Tetragonal AgBiF4 from first principles

The starting structure is a calculated one, made by putting other elements into a structure from the Materials Project or the Crystallography Open Database and relaxing it with the learned potential PET-OMat.

Method
VASP relaxed the cell in HSE06, with PBE PAW potentials (F, Ag, Bi_d), a 520 eV cutoff, Gaussian smearing of 0.02 eV, 25% exact exchange screened at 0.2 1/Å, Pulay mixing, and energies, forces and stresses corrected to twice the k-points along each axis by r2SCAN's change. That geometry also served for LAK (VASP). A copy was also relaxed with r2SCAN (VASP) and the machine-learned potential PET-MAD-S 1.6.

Computing times, on virtual CPUs of a shared Intel Xeon server
Method | k-points | One run
HSE06 (VASP) | 3×3×2 | 3.2 min on 1 CPU
r2SCAN (VASP) | 6×6×4 | 2.3 min on 1 CPU
LAK (VASP) | 6×6×4 | 3 min on 1 CPU
PET-MAD-S 1.6 | n/a | under 1 s on 1 CPU
One run is the wall time to compute the 6-atom cell from scratch, at fixed geometry with those k-points, plus any analysis of its bands, orbitals and charges, which differs between methods. Semilocal runs correct the energies, forces and stresses of HSE06 (VASP) for a coarse k-mesh, and a single run's time leaves them out.

Spin-orbit coupling is left out of the properties listed below, though the crystal holds Bi. The HSE06 k-mesh is coarse, which can put its gap about 0.1 eV off.

Structure
The crystal is tetragonal (P4/mmm). Its primitive cell in POSCAR format:
AgBiF4
1.0
3.9709 0 0
0 3.9709 0
0 0 5.9076
F Ag Bi
4 1 1
Direct
0 0.5 0.2782
0 0.5 0.7218
0.5 0 0.2782
0.5 0 0.7218
0 0 0
0.5 0.5 0.5

Ag has 8 F at 2.58 Å; Bi has 8 F at 2.38 Å.

Stability
At 0 K, PBEsol in the program GPAW finds no imaginary vibration at the zone centre.

Properties
Band gap (eV): HSE06 gives 3.95, r2SCAN gives 2.30, LAK gives 2.44
Formation energy (eV/atom): HSE06 gives −2.027, r2SCAN gives −2.133, PET-MAD-S 1.6 gives −2.146
Volume per atom (Å³): HSE06 gives 15.53, r2SCAN gives 15.17, PET-MAD-S 1.6 gives 15.17
Bulk modulus (GPa): PET-MAD-S 1.6 gives 81
Harmonic-mean electron mass (m_e): r2SCAN gives 0.501
Shear modulus (GPa): PET-MAD-S 1.6 gives 30

In HSE06 the gap is indirect; the valence edge is mainly Ag d; the conduction edge is mainly Bi p.